Crystal record: RbCd4P2As (P4/mmm)

This crystal was modelled from RbMg4P2As (P4/mmm) by replacing Mg by Cd.

Method
HSE06: hybrid DFT (our DFT code), gave the structure
r2SCAN: meta-GGA DFT (our DFT code), relaxed for itself
r2SCAN+SOC: meta-GGA DFT (our DFT code), relaxed for itself

Computing times, on virtual CPUs of a shared AMD EPYC server
Method | k-points | One run
HSE06 (our DFT code) | 6×6×3 | 40 s on 4 CPUs
HSE06 (VASP) | 4×4×2 | not given
r2SCAN (our DFT code) | 6×6×3 | 34 s on 1 CPU
r2SCAN+SOC (our DFT code) | 6×6×3 | 36 s on 2 CPUs
MS1 (VASP) | 6×6×3 | not given
sX-LDA (VASP) | 4×4×2 | not given
One run is the wall time to compute the 8-atom cell from scratch, at fixed geometry with those k-points, plus any analysis of its bands, orbitals and charges, which differs between methods. Semilocal runs correct the energies, forces and stresses of HSE06 (VASP) and sX-LDA (VASP) for a coarse k-mesh, and a single run's time leaves them out.

The formation energy's elemental references include orthorhombic P.

Structure
The crystal is tetragonal (P4/mmm). Its primitive cell in JSON:
{"lattice_angstrom": [[4.4645, 0.0, 0.0], [0.0, 0.0, -4.4645], [0.0, 10.6683, 0.0]], "species": ["Cd", "Cd", "Cd", "Cd", "P", "P", "As", "Rb"], "fractional": [[0.0, 0.5, 0.332], [0.0, 0.5, 0.668], [0.5, 0.0, 0.332], [0.5, 0.0, 0.668], [0.5, 0.5, 0.2018], [0.5, 0.5, 0.7982], [0.0, 0.0, 0.5], [0.0, 0.0, 0.0]]}

Properties
Band gap (eV): HSE06 gives 0.90, r2SCAN gives 0.68, r2SCAN+SOC gives 0.66
Formation energy (eV/atom): HSE06 gives −0.257, r2SCAN gives −0.288, r2SCAN+SOC gives −0.288
Volume per atom (Å³): HSE06 gives 26.58, r2SCAN gives 26.23, r2SCAN+SOC gives 26.21
Harmonic-mean electron mass (m_e): r2SCAN gives 0.099, r2SCAN+SOC gives 0.099

In HSE06 the gap is direct; the valence edge is mainly P p and As p; the conduction edge is mainly P s, Cd s and P p. All-electron LDA in the program FLEUR disagrees on the band gap, giving 0.10 eV. Local-orbital LDA in the program CP2K disagrees on the band gap, giving 0.12 eV.

Stability
At 0 K, PBEsol in our DFT code finds no imaginary vibration at the zone centre.